Relaxed structures: GeS

Sheets with different numbers of (100) layers were taken from layered GeS, stacked as in the bulk. Each sheet stands free in vacuum, and its atoms and in-plane lattice relaxed.

GeS (Pnma), relaxed in LDA (VASP):
{"group": "Pnma", "cell": {"a": 10.222, "b": 3.66, "c": 4.084}, "sites": [["Ge", "4c", 0.1183, 0.25, 0.1171], ["S", "4c", 0.1466, 0.75, 0.5085]]}

A sheet of GeS (Pnma), 1 layer, relaxed in rev-vdW-DF2 (Quantum ESPRESSO):
4
Lattice="3.6317 0 0 0 4.4153 0 0 0 15.6854" pbc="T T F"
Ge 2.724 3.841 6.549
S 0.908 2.211 6.793
S 2.724 0.003 8.893
Ge 0.908 1.633 9.136

A sheet of GeS (Pnma), 2 layers, relaxed in rev-vdW-DF2 (Quantum ESPRESSO):
8
Lattice="3.6549 0 0 0 4.35 0 0 0 20.9678" pbc="T T F"
Ge 2.741 3.821 6.554
S 0.914 2.202 6.806
S 2.741 0.017 8.915
Ge 0.914 1.637 9.182
Ge 2.741 2.713 11.786
S 0.914 4.333 12.053
S 2.741 2.148 14.162
Ge 0.914 0.529 14.414

A sheet of GeS (Pnma), 2 layers, relaxed in LDA (VASP):
8
Lattice="3.6853 0 0 0 4.0342 0 0 0 20.9678" pbc="T T F"
Ge 2.764 3.64 6.661
S 0.921 2 6.846
S 2.764 4.011 9.021
Ge 0.921 1.601 9.231
Ge 2.764 2.433 11.737
S 0.921 0.023 11.947
S 2.764 2.035 14.122
Ge 0.921 0.394 14.306

A sheet of GeS (Pnma), 4 layers, relaxed in rev-vdW-DF2 (Quantum ESPRESSO):
16
Lattice="3.6636 0 0 0 4.3218 0 0 0 31.5327" pbc="T T F"
Ge 2.748 3.808 6.567
S 0.916 2.189 6.815
S 2.748 0.018 8.932
Ge 0.916 1.639 9.194
Ge 2.748 2.721 11.794
S 0.916 0.005 12.08
S 2.748 2.165 14.187
Ge 0.916 0.558 14.473
Ge 2.748 3.764 17.06
S 0.916 2.157 17.346
S 2.748 4.317 19.453
Ge 0.916 1.601 19.739
Ge 2.748 2.683 22.339
S 0.916 4.304 22.601
S 2.748 2.132 24.718
Ge 0.916 0.514 24.966

A sheet of GeS (Pnma), 4 layers, relaxed in LDA (VASP):
16
Lattice="3.6697 0 0 0 4.0618 0 0 0 31.5327" pbc="T T F"
Ge 2.752 3.652 6.834
S 0.917 2.013 7.026
S 2.752 4.037 9.196
Ge 0.917 1.602 9.414
Ge 2.752 2.5 11.872
S 0.917 0.034 12.157
S 2.752 2.065 14.272
Ge 0.917 0.467 14.558
Ge 2.752 3.595 16.975
S 0.917 1.997 17.26
S 2.752 4.027 19.376
Ge 0.917 1.562 19.661
Ge 2.752 2.46 22.119
S 0.917 0.025 22.337
S 2.752 2.049 24.507
Ge 0.917 0.41 24.699
